Relaxed structures: YScAg4

In YScAg4, every Sc atom was replaced by Ti, Zr or Hf. Each began in the structure of YScAg4, and the atoms and the lattice relaxed within its symmetry.

YScAg4 (Cmmm), relaxed in SCAN (VASP):
{"group": "Cmmm", "cell": {"a": 5.117, "b": 9.022, "c": 5.099}, "sites": [["Ag", "4i", 0, 0.3346, 0], ["Ag", "4j", 0, 0.1725, 0.5], ["Sc", "2c", 0, 0.5, 0.5], ["Y", "2a", 0, 0, 0]]}

YTiAg4 (Cmmm), spin-polarized, relaxed in PBEsol (our DFT code):
{"group": "Cmmm", "cell": {"a": 5.014, "b": 8.876, "c": 4.978}, "sites": [["Ag", "4i", 0, 0.3355, 0], ["Ag", "4j", 0, 0.1759, 0.5], ["Ti", "2c", 0, 0.5, 0.5], ["Y", "2a", 0, 0, 0]]}

YTiAg4 (Cmmm), spin-polarized, relaxed in SCAN (VASP):
{"group": "Cmmm", "cell": {"a": 5.042, "b": 8.98, "c": 5.006}, "sites": [["Ag", "4i", 0, 0.3355, 0], ["Ag", "4j", 0, 0.1764, 0.5], ["Ti", "2c", 0, 0.5, 0.5], ["Y", "2a", 0, 0, 0]]}

YZrAg4 (Cmmm), relaxed in PBEsol (our DFT code):
{"group": "Cmmm", "cell": {"a": 5.102, "b": 8.942, "c": 5.091}, "sites": [["Ag", "4i", 0, 0.3328, 0], ["Ag", "4j", 0, 0.1736, 0.5], ["Y", "2a", 0, 0, 0], ["Zr", "2c", 0, 0.5, 0.5]]}

YZrAg4 (Cmmm), relaxed in SCAN (VASP):
{"group": "Cmmm", "cell": {"a": 5.138, "b": 8.975, "c": 5.123}, "sites": [["Ag", "4i", 0, 0.3338, 0], ["Ag", "4j", 0, 0.1728, 0.5], ["Y", "2a", 0, 0, 0], ["Zr", "2c", 0, 0.5, 0.5]]}

YHfAg4 (Cmmm), relaxed in PBEsol (our DFT code):
{"group": "Cmmm", "cell": {"a": 5.079, "b": 8.917, "c": 5.072}, "sites": [["Ag", "4i", 0, 0.3339, 0], ["Ag", "4j", 0, 0.174, 0.5], ["Hf", "2c", 0, 0.5, 0.5], ["Y", "2a", 0, 0, 0]]}

YHfAg4 (Cmmm), relaxed in SCAN (VASP):
{"group": "Cmmm", "cell": {"a": 5.102, "b": 8.931, "c": 5.089}, "sites": [["Ag", "4i", 0, 0.3352, 0], ["Ag", "4j", 0, 0.1735, 0.5], ["Hf", "2c", 0, 0.5, 0.5], ["Y", "2a", 0, 0, 0]]}

YTiAg4 (Cmmm), held on the lattice of YScAg4, spin-polarized, relaxed in r2SCAN (our DFT code):
{"group": "Cmmm", "cell": {"a": 5.141, "b": 9.063, "c": 5.127}, "sites": [["Ag", "4i", 0, 0.3355, 0], ["Ag", "4j", 0, 0.177, 0.5], ["Ti", "2c", 0, 0.5, 0.5], ["Y", "2a", 0, 0, 0]]}

YTiAg4 (Cmmm), held on the lattice of YScAg4, spin-polarized, relaxed in PBEsol (our DFT code):
{"group": "Cmmm", "cell": {"a": 5.089, "b": 8.951, "c": 5.077}, "sites": [["Ag", "4i", 0, 0.3359, 0], ["Ag", "4j", 0, 0.176, 0.5], ["Ti", "2c", 0, 0.5, 0.5], ["Y", "2a", 0, 0, 0]]}

YTiAg4 (Cmmm), held on the lattice of YScAg4, spin-polarized, relaxed in SCAN (VASP):
{"group": "Cmmm", "cell": {"a": 5.116, "b": 9.022, "c": 5.1}, "sites": [["Ag", "4i", 0, 0.3357, 0], ["Ag", "4j", 0, 0.1755, 0.5], ["Ti", "2c", 0, 0.5, 0.5], ["Y", "2a", 0, 0, 0]]}
